Crystal record: Ag3Ga2 (P-3m1)

This crystal was modelled from Ag3Al2 (P-3m1) by replacing Al by Ga.

The geometry is from r2SCAN (500 eV cutoff) under symmetry constraints. Values from the hybrid HSE06, PBEsol and the machine-learned potential PET-OMat-S follow a separate relaxation.

Computing times, on virtual CPUs of a shared AMD EPYC server
Method | k-points | One run
r2SCAN | 9×9×7 | 39 s on 1 CPU
PBEsol | 9×9×7 | 26 s on 1 CPU
r2SCAN+SOC | 9×9×7 | 70 s on 1 CPU
HISS | 7×7×6 | 28 s on 4 CPUs
HSE06 | 7×7×6 | 24 s on 4 CPUs
PET-OMat-S | n/a | under 1 s on 1 CPU
One run is the wall time to compute the 5-atom cell from scratch, at fixed geometry with those k-points, plus any analysis of its bands, orbitals and charges, which differs between methods.

HSE06 tends to make a metal's bands too wide and its moments too large, so a GGA is often nearer to measurement. The density of states is a broadened average over interpolated bands, and can be 20% or more from the value at the Fermi level itself.

The crystal is trigonal, P-3m1 (No. 164), with a = 4.393 Å, c = 5.438 Å. Its sites are Ga 2d (2/3, 1/3, 0.160); Ag 1a (0, 0, 0), 2d (1/3, 2/3, 0.355).

Property | r2SCAN | HSE06 | PBEsol | PET-OMat-S
Formation energy (eV/atom) | 0.066 | 0.037 | 0.026 | 0.028
Volume per atom (Å³) | 18.18 | 18.66 | 17.70 | 18.97
Bulk modulus (GPa) | n/a | 73 | 91 | 67
Density of states at E_F (states/eV per atom) | 0.24 | 0.22 | 0.26 | n/a
Highest phonon at Γ (cm⁻¹) | 175 | 180 | 183 | 176

It has no band gap in r2SCAN, and the states at the Fermi level are mainly Ga p. It has none in HISS or HSE06 either.

At 0 K, r2SCAN finds no imaginary vibration at the zone centre, though PET-OMat-S finds a vibration that is very soft or unstable. In r2SCAN it is unstable against its elements.